Relaxed structures: Na3In2CoO6

In Na3In2CoO6, every Na atom was replaced by Li or Ag. Each began in the structure of Na3In2CoO6, and the atoms and the lattice relaxed within its symmetry.

Li3In2CoO6 (C2/m), relaxed in r2SCAN (VASP):
{"group": "C2/m", "cell": {"a": 5.28, "b": 9.342, "c": 5.11, "beta": 108.0}, "sites": [["Co", "2d", 0, 0.5, 0.5], ["In", "4h", 0, 0.1685, 0.5], ["Li", "2a", 0, 0, 0], ["Li", "4g", 0, 0.3652, 0], ["O", "4i", 0.2363, 0.5, 0.2709], ["O", "8j", 0.2195, 0.3508, 0.7316]]}

Ag3In2CoO6 (C2/m), relaxed in PBEsol (VASP):
{"group": "C2/m", "cell": {"a": 5.427, "b": 9.427, "c": 6.452, "beta": 106.46}, "sites": [["Ag", "2b", 0, 0.5, 0], ["Ag", "4g", 0, 0.1536, 0], ["Co", "2c", 0, 0, 0.5], ["In", "4h", 0, 0.3334, 0.5], ["O", "4i", 0.1469, 0.5, 0.3337], ["O", "8j", 0.0921, 0.1487, 0.334]]}

Ag3In2CoO6 (C2/m), held on the lattice of Na3In2CoO6, relaxed in r2SCAN (VASP):
{"group": "C2/m", "cell": {"a": 5.427, "b": 9.399, "c": 5.655, "beta": 108.64}, "sites": [["Ag", "2a", 0, 0, 0], ["Ag", "4g", 0, 0.3297, 0], ["Co", "2d", 0, 0.5, 0.5], ["In", "4h", 0, 0.1661, 0.5], ["O", "4i", 0.2367, 0.5, 0.3097], ["O", "8j", 0.2122, 0.3499, 0.6939]]}

Ag3In2CoO6 (C2/m), held on the lattice of Na3In2CoO6, relaxed in PBEsol (VASP):
{"group": "C2/m", "cell": {"a": 5.434, "b": 9.404, "c": 5.672, "beta": 108.6}, "sites": [["Ag", "2a", 0, 0, 0], ["Ag", "4g", 0, 0.3292, 0], ["Co", "2d", 0, 0.5, 0.5], ["In", "4h", 0, 0.1661, 0.5], ["O", "4i", 0.2321, 0.5, 0.3111], ["O", "8j", 0.2086, 0.3524, 0.6944]]}
